Relaxed structures: TiCu

In TiCu, every Ti atom was replaced by Al, Zr, Nb or Ta. Each began in the structure of TiCu, and the atoms and the lattice relaxed within its symmetry.

ZrCu (P-6m2), unstable to distortion according to a learned potential, relaxed in PBEsol (GPAW):
{"group": "P-6m2", "cell": {"a": 3.008, "c": 4.388}, "sites": [["Cu", "1d", "1/3", "2/3", 0.5], ["Zr", "1a", 0, 0, 0]]}

NbCu (P-6m2), unstable to distortion according to a learned potential, relaxed in PBEsol (GPAW):
{"group": "P-6m2", "cell": {"a": 2.726, "c": 4.608}, "sites": [["Cu", "1d", "1/3", "2/3", 0.5], ["Nb", "1a", 0, 0, 0]]}

TaCu (P-6m2), relaxed in PBEsol (GPAW):
{"group": "P-6m2", "cell": {"a": 2.762, "c": 4.554}, "sites": [["Cu", "1d", "1/3", "2/3", 0.5], ["Ta", "1a", 0, 0, 0]]}

AlCu (P-6m2), held on the lattice of TiCu, relaxed in PBEsol (GPAW):
{"group": "P-6m2", "cell": {"a": 2.655, "c": 4.527}, "sites": [["Al", "1a", 0, 0, 0], ["Cu", "1d", "1/3", "2/3", 0.5]]}
